Crystal record: YAlN2 (Ima2)

This crystal was built from InAlN2 (R3m; itself made from AlN by substitution) by replacing In by Y, then rearranging the Al and Y atoms into a pattern of space group Cm.

Method
Structure relaxed by PBE in the program VASP. Also run on that structure: the hybrid HSE06@PBE (GPAW). Relaxed separately: the machine-learned potential PET-OMAD-S.

Computing times, on virtual CPUs of a shared server
Method | k-points | One run
PBE (VASP) | 5×5×5 | not given
mBJ (VASP) | 5×5×5 | not given
HSE06@PBE (GPAW) | 3×3×3 | 6.6 min on 6 CPUs
PET-OMAD-S | n/a | under 1 s on 1 CPU
One run is the wall time to compute the 16-atom cell from scratch, at fixed geometry with those k-points, plus any analysis of its bands, orbitals and charges, which differs between methods.

Structure
{"space_group": "Ima2 (No. 46)", "abc_angstrom": [6.842, 6.943, 9.672], "angles": [90, 90, 90], "sites": [["N", "8c", 0.0212, 0.275, 0.1244], ["N", "4b", 0.25, 0.4764, 0.3647], ["N", "4b", 0.25, 0.0206, 0.3832], ["Al", "4b", 0.25, 0.2592, 0.2467], ["Y", "4b", 0.25, 0.7462, 0.251], ["Y", "4a", 0, 0, 0.0023], ["Al", "4a", 0, 0, 0.5032]]}

Y has 4 N at 2.17 to 2.29 Å; Al has 4 N at 1.89 to 2.12 Å.

Properties
Property | Method and value
Band gap (eV) | PBE gives 1.46, HSE06@PBE gives 2.57
Formation energy (eV/atom) | PBE gives −1.187, PET-OMAD-S gives −1.294
Volume per atom (Å³) | PBE gives 14.36, PET-OMAD-S gives 14.03
Bulk modulus (GPa) | PET-OMAD-S gives 138
Harmonic-mean electron mass (m_e) | PBE gives 0.260
Harmonic-mean hole mass (m_e) | PBE gives 2.58

In PBE the gap is direct in this ordered cell; the valence edge is mainly N p.

Stability
At 0 K, PET-OMAD-S finds no imaginary vibration at the zone centre. In PBE another ordering, of space group P-4m2, lies 21 meV/atom lower.